Crystal record: PbHgBe2Te4 (P3m1)

This crystal was derived from CdHgZn2Te4 (P3m1; itself made from CdTe by substitution) by replacing Zn by Be, then replacing Cd by Pb.

The geometry is from r2SCAN (our DFT code, 500 eV cutoff) under symmetry constraints. Values from PBEsol (our DFT code) and the machine-learned potential PET-MAD-S 1.6 follow a separate relaxation.

Computing times, on virtual CPUs of a shared AMD EPYC server
Method | k-points | One run
r2SCAN (our DFT code) | 10×10×3 | 82 s on 1 CPU
r2SCAN (VASP) | 10×10×3 | not given
PBEsol (our DFT code) | 10×10×3 | 55 s on 1 CPU
rSCAN (VASP) | 10×10×3 | not given
rMGGAC (VASP) | 10×10×3 | not given
HSE06 (VASP) | 5×5×2 | not given
PET-MAD-S 1.6 | n/a | under 1 s on 1 CPU
One run is the wall time to compute the 8-atom cell from scratch, at fixed geometry with those k-points, plus any analysis of its bands, orbitals and charges, which differs between methods.

A machine-learned potential finds that this structure, once disturbed, distorts and gains at least 46 meV per atom. The density of states is a broadened average over interpolated bands, and can be 20% or more from the value at the Fermi level itself.

The crystal is trigonal (P3m1). Its primitive cell in POSCAR format:
PbHgBe2Te4
1.0
4.1915 0 0
-2.0957 3.6299 0
0 0 15.9181
Be Pb Te Hg
2 1 4 1
Direct
0.3333 0.6667 0.5169
0.6667 0.3333 0.7202
0.3333 0.6667 0.99
0.3333 0.6667 0.2072
0.6667 0.3333 0.471
0.3333 0.6667 0.6745
0.6667 0.3333 0.8761
0.6667 0.3333 0.2942

At 0 K, r2SCAN finds no imaginary vibration at the zone centre, though PBEsol finds a vibration that is very soft or unstable.

Formation energy (eV/atom): r2SCAN gives −0.247, PBEsol gives −0.146, PET-MAD-S 1.6 gives −0.261
Volume per atom (Å³): r2SCAN gives 30.27, PBEsol gives 29.17, PET-MAD-S 1.6 gives 30.37
Density of states at E_F (states/eV per atom): r2SCAN gives 0.23, PBEsol gives 0.27
Highest phonon at Γ (cm⁻¹): r2SCAN gives 435, PBEsol gives 448, PET-MAD-S 1.6 gives 439

It has no band gap in r2SCAN, and the states at the Fermi level are mainly Te p and Pb p.